Relaxed structures: Ti4SnBiN2

In Ti4SnBiN2, one Bi atom in 4 was replaced by Fe, As or Sb. All runs used one cell of 32 atoms, in which the atoms and the lattice relaxed.

Ti4SnBiN2 (P-6m2), relaxed in r2SCAN:
{"group": "P-6m2", "cell": {"a": 3.235, "c": 13.232}, "sites": [["Bi", "1d", "1/3", "2/3", 0.5], ["N", "2i", "2/3", "1/3", 0.2499], ["Sn", "1a", 0, 0, 0], ["Ti", "2g", 0, 0, 0.3235], ["Ti", "2h", "1/3", "2/3", 0.1733]]}

Ti4SnBiN2 (P-6m2), relaxed in HSE06:
{"group": "P-6m2", "cell": {"a": 3.218, "c": 13.17}, "sites": [["Bi", "1d", "1/3", "2/3", 0.5], ["N", "2i", "2/3", "1/3", 0.2499], ["Sn", "1a", 0, 0, 0], ["Ti", "2g", 0, 0, 0.3231], ["Ti", "2h", "1/3", "2/3", 0.1743]]}

Ti4SnBiN2 (P-6m2), relaxed in HISS:
{"group": "P-6m2", "cell": {"a": 3.21, "c": 13.106}, "sites": [["Bi", "1d", "1/3", "2/3", 0.5], ["N", "2i", "2/3", "1/3", 0.2499], ["Sn", "1a", 0, 0, 0], ["Ti", "2g", 0, 0, 0.3232], ["Ti", "2h", "1/3", "2/3", 0.1745]]}

Fe substituting for Bi in Ti4SnBiN2 (P-6m2), 1 in 4, spin-polarized, relaxed in r2SCAN:
{"group": "P-6m2", "cell": {"a": 6.339, "c": 13.435}, "sites": [["Bi", "3k", 0.5, 0, 0.5], ["Fe", "1b", 0, 0, 0.5], ["N", "2i", "2/3", "1/3", 0.2512], ["N", "6n", 0.1662, 0.3323, 0.2488], ["Sn", "1c", "1/3", "2/3", 0], ["Sn", "3j", 0.3347, 0.1674, 0], ["Ti", "2g", 0, 0, 0.1703], ["Ti", "2h", "1/3", "2/3", 0.3228], ["Ti", "6n", 0.3227, 0.1613, 0.3266], ["Ti", "6n", 0.5004, 0.0009, 0.1718]]}

Fe substituting for Bi in Ti4SnBiN2 (P-6m2), 1 in 4, spin-polarized, relaxed in PBEsol:
{"group": "P-6m2", "cell": {"a": 6.267, "c": 13.375}, "sites": [["Bi", "3k", 0.0004, 0.5002, 0.5], ["Fe", "1b", 0, 0, 0.5], ["N", "2i", "2/3", "1/3", 0.2516], ["N", "6n", 0.1661, 0.3322, 0.2488], ["Sn", "1c", "1/3", "2/3", 0], ["Sn", "3j", 0.3345, 0.1673, 0], ["Ti", "2g", 0, 0, 0.1702], ["Ti", "2h", "1/3", "2/3", 0.3234], ["Ti", "6n", 0.3229, 0.1615, 0.3277], ["Ti", "6n", 0.5007, 0.0015, 0.1716]]}

Fe substituting for Bi in Ti4SnBiN2 (P-6m2), 1 in 4, spin-polarized, relaxed in HISS (doubtful):
{"group": "P-6m2", "cell": {"a": 6.333, "c": 13.293}, "sites": [["Bi", "3k", 0.5004, 0.0008, 0.5], ["Fe", "1b", 0, 0, 0.5], ["N", "2i", "2/3", "1/3", 0.2512], ["N", "6n", 0.1665, 0.333, 0.2483], ["Sn", "1c", "1/3", "2/3", 0], ["Sn", "3j", 0.3341, 0.1671, 0], ["Ti", "2g", 0, 0, 0.1726], ["Ti", "2h", "1/3", "2/3", 0.3214], ["Ti", "6n", 0.3239, 0.162, 0.3248], ["Ti", "6n", 0.5008, 0.0016, 0.1723]]}

As substituting for Bi in Ti4SnBiN2 (P-6m2), 1 in 4, relaxed in r2SCAN:
{"group": "P-6m2", "cell": {"a": 6.431, "c": 13.07}, "sites": [["As", "1b", 0, 0, 0.5], ["Bi", "3k", 0.0009, 0.5004, 0.5], ["N", "2i", "2/3", "1/3", 0.2555], ["N", "6n", 0.1668, 0.3335, 0.2528], ["Sn", "1c", "1/3", "2/3", 0], ["Sn", "3j", 0.3337, 0.1669, 0], ["Ti", "2g", 0, 0, 0.1749], ["Ti", "2h", "1/3", "2/3", 0.3276], ["Ti", "6n", 0.3255, 0.1628, 0.3312], ["Ti", "6n", 0.5009, 0.0018, 0.1758]]}

As substituting for Bi in Ti4SnBiN2 (P-6m2), 1 in 4, relaxed in PBEsol:
{"group": "P-6m2", "cell": {"a": 6.364, "c": 13.032}, "sites": [["As", "1b", 0, 0, 0.5], ["Bi", "3k", 0.001, 0.5005, 0.5], ["N", "2i", "2/3", "1/3", 0.255], ["N", "6n", 0.1666, 0.3332, 0.252], ["Sn", "1c", "1/3", "2/3", 0], ["Sn", "3j", 0.3338, 0.1669, 0], ["Ti", "2g", 0, 0, 0.174], ["Ti", "2h", "1/3", "2/3", 0.3272], ["Ti", "6n", 0.326, 0.163, 0.3308], ["Ti", "6n", 0.5009, 0.0018, 0.1751]]}

As substituting for Bi in Ti4SnBiN2 (P-6m2), 1 in 4, relaxed in HSE06:
{"group": "P-6m2", "cell": {"a": 6.403, "c": 12.993}, "sites": [["As", "1b", 0, 0, 0.5], ["Bi", "3k", 0.0007, 0.5004, 0.5], ["N", "2i", "2/3", "1/3", 0.2557], ["N", "6n", 0.1668, 0.3335, 0.2529], ["Sn", "1c", "1/3", "2/3", 0], ["Sn", "3j", 0.3335, 0.1668, 0], ["Ti", "2g", 0, 0, 0.1763], ["Ti", "2h", "1/3", "2/3", 0.3274], ["Ti", "6n", 0.3256, 0.1628, 0.3308], ["Ti", "6n", 0.5008, 0.0015, 0.1771]]}

Sb substituting for Bi in Ti4SnBiN2 (P-6m2), 1 in 4, relaxed in r2SCAN:
{"group": "P-6m2", "cell": {"a": 6.454, "c": 13.186}, "sites": [["Bi", "3k", 0.0003, 0.5001, 0.5], ["N", "2i", "2/3", "1/3", 0.2515], ["N", "6n", 0.1666, 0.3332, 0.2506], ["Sb", "1b", 0, 0, 0.5], ["Sn", "1c", "1/3", "2/3", 0], ["Sn", "3j", 0.3337, 0.1669, 0], ["Ti", "2g", 0, 0, 0.1735], ["Ti", "2h", "1/3", "2/3", 0.3247], ["Ti", "6n", 0.3305, 0.1652, 0.326], ["Ti", "6n", 0.5002, 0.0005, 0.1741]]}

Sb substituting for Bi in Ti4SnBiN2 (P-6m2), 1 in 4, relaxed in PBEsol:
{"group": "P-6m2", "cell": {"a": 6.393, "c": 13.121}, "sites": [["Bi", "3k", 0.0004, 0.5002, 0.5], ["N", "2i", "2/3", "1/3", 0.2512], ["N", "6n", 0.1666, 0.3331, 0.2502], ["Sb", "1b", 0, 0, 0.5], ["Sn", "1c", "1/3", "2/3", 0], ["Sn", "3j", 0.3337, 0.1669, 0], ["Ti", "2g", 0, 0, 0.1731], ["Ti", "2h", "1/3", "2/3", 0.3249], ["Ti", "6n", 0.3305, 0.1653, 0.3262], ["Ti", "6n", 0.5003, 0.0005, 0.1737]]}

Sb substituting for Bi in Ti4SnBiN2 (P-6m2), 1 in 4, relaxed in HSE06:
{"group": "P-6m2", "cell": {"a": 6.425, "c": 13.12}, "sites": [["Bi", "3k", 0.0003, 0.5002, 0.5], ["N", "2i", "2/3", "1/3", 0.2516], ["N", "6n", 0.1666, 0.3331, 0.2507], ["Sb", "1b", 0, 0, 0.5], ["Sn", "1c", "1/3", "2/3", 0], ["Sn", "3j", 0.3337, 0.1669, 0], ["Ti", "2g", 0, 0, 0.1746], ["Ti", "2h", "1/3", "2/3", 0.3241], ["Ti", "6n", 0.3306, 0.1653, 0.3253], ["Ti", "6n", 0.5002, 0.0004, 0.1752]]}
